Relaxed structures: InGa2BAs4

In InGa2BAs4, every As atom was replaced by P or Sb. Each began in the structure of InGa2BAs4, and the atoms and the lattice relaxed within its symmetry.

InGa2BSb4 (P3m1), relaxed in PBE (VASP):
{"group": "P3m1", "cell": {"a": 4.278, "c": 14.362}, "sites": [["B", "1a", 0, 0, 0.0106], ["Ga", "1a", 0, 0, 0.4928], ["Ga", "1b", "1/3", "2/3", 0.2396], ["In", "1b", "1/3", "2/3", 0.7653], ["Sb", "1a", 0, 0, 0.1726], ["Sb", "1a", 0, 0, 0.6788], ["Sb", "1b", "1/3", "2/3", 0.4265], ["Sb", "1b", "1/3", "2/3", 0.9639]]}

InGa2BP4 (P3m1), held on the lattice of InGa2BAs4, relaxed in PBE (VASP):
{"group": "P3m1", "cell": {"a": 3.965, "c": 13.294}, "sites": [["B", "1a", 0, 0, 0.0178], ["Ga", "1a", 0, 0, 0.4915], ["Ga", "1b", "1/3", "2/3", 0.238], ["In", "1b", "1/3", "2/3", 0.7622], ["P", "1a", 0, 0, 0.1709], ["P", "1a", 0, 0, 0.678], ["P", "1b", "1/3", "2/3", 0.4256], ["P", "1b", "1/3", "2/3", 0.9661]]}
